Relaxed structures: InAlN2

One point defect at a time was put into strained InAlN2: N vacancy (next to 1 Al and 3 In); Al vacancy; In interstitial. The perfect cell has 36 atoms. Its lattice was held, and the atoms relaxed.

InAlN2 (P3m1), under +1.6% of biaxial strain in the (0001) plane (on the ordered crystal's own axes), relaxed in PBEsol (VASP):
{"group": "P3m1", "cell": {"a": 3.36, "c": 5.397}, "sites": [["Al", "1a", 0, 0, 0.503], ["In", "1c", "2/3", "1/3", 0.0014], ["N", "1a", 0, 0, 0.8496], ["N", "1c", "2/3", "1/3", 0.4059]]}

A neutral N vacancy (next to 1 Al and 3 In) in InAlN2 (P3m1), under +1.6% of biaxial strain in the (0001) plane (on the ordered crystal's own axes), 36-atom cell, spin-polarized, relaxed in PBEsol (VASP):
{"group": "R3m", "cell": {"a": 10.08, "c": 16.192}, "sites": [["Al", "3a", 0, 0, 0.1531], ["Al", "3a", 0, 0, 0.5029], ["Al", "3a", 0, 0, 0.8343], ["Al", "18c", 0.0006, 0.3338, 0.5014], ["In", "9b", 0.1013, 0.2026, 0.333], ["In", "9b", 0.1087, 0.5544, 0.6652], ["In", "9b", 0.1108, 0.5554, 0.3344], ["N", "3a", 0, 0, 0.6184], ["N", "3a", 0, 0, 0.9505], ["N", "9b", 0.1098, 0.2196, 0.1358], ["N", "9b", 0.1107, 0.5554, 0.1368], ["N", "9b", 0.1109, 0.5555, 0.4696], ["N", "18c", 0.0029, 0.3395, 0.9507]]}

A neutral Al vacancy in InAlN2 (P3m1), under +1.6% of biaxial strain in the (0001) plane (on the ordered crystal's own axes), 36-atom cell, spin-polarized, relaxed in PBEsol (VASP):
{"group": "R3m", "cell": {"a": 10.08, "c": 16.192}, "sites": [["Al", "3a", 0, 0, 0.4973], ["Al", "3a", 0, 0, 0.8356], ["Al", "18c", 0.0064, 0.3339, 0.5011], ["In", "9b", 0.1041, 0.5521, 0.9982], ["In", "9b", 0.1103, 0.2206, 0.6675], ["In", "9b", 0.111, 0.5555, 0.6697], ["N", "3a", 0, 0, 0.3023], ["N", "3a", 0, 0, 0.6139], ["N", "3a", 0, 0, 0.9524], ["N", "9b", 0.0605, 0.5303, 0.7973], ["N", "9b", 0.1097, 0.5548, 0.1339], ["N", "9b", 0.1101, 0.2202, 0.8023], ["N", "18c", 0.0038, 0.3354, 0.6162]]}

A neutral In interstitial in InAlN2 (P3m1), under +1.6% of biaxial strain in the (0001) plane (on the ordered crystal's own axes), 36-atom cell, relaxed in PBEsol (VASP):
37
Lattice="0 -5.82 5.3973 -5.0402 2.91 5.3973 -5.0402 -2.91 -5.3973" pbc="T T T"
In -6.898 -2.045 -3.132
Al -4.468 -2.551 -2.647
N -4.96 -2.857 -0.888
In -5.004 -6.771 -0.076
In -6.69 -3.851 -0.126
In -8.358 -0.962 -0.126
In -3.338 -3.902 0.014
In -1.682 -1.029 -0.028
In -4.97 -0.932 0
N -2.353 -1.248 2.046
N -4.598 -6.537 2.077
N -6.69 -3.856 2.074
N -5.378 -1.167 2.085
N -8.362 -0.959 2.074
N -3.376 -3.876 2.177
Al -3.118 -5.683 2.717
Al -8.396 -2.91 2.65
Al -5.075 -2.935 2.656
Al -1.775 -2.925 2.707
Al -6.757 -0.021 2.656
Al -6.122 -5.507 2.75
Al -3.922 -0.326 2.757
N -6.633 -5.78 4.509
N -8.366 -2.893 4.5
N -5.061 -2.895 4.516
N -6.716 -0.029 4.516
N -3.415 -0.034 4.541
N -3.304 -5.79 4.552
N -1.685 -2.91 4.574
In -6.727 -3.853 5.411
In -3.41 -3.855 5.37
In -5.083 -0.997 5.468
N -3.935 -4.327 7.443
N -6.722 -3.899 7.575
N -5.069 -0.989 7.614
Al -5.098 -2.988 8.105
N -5.041 -2.918 9.971
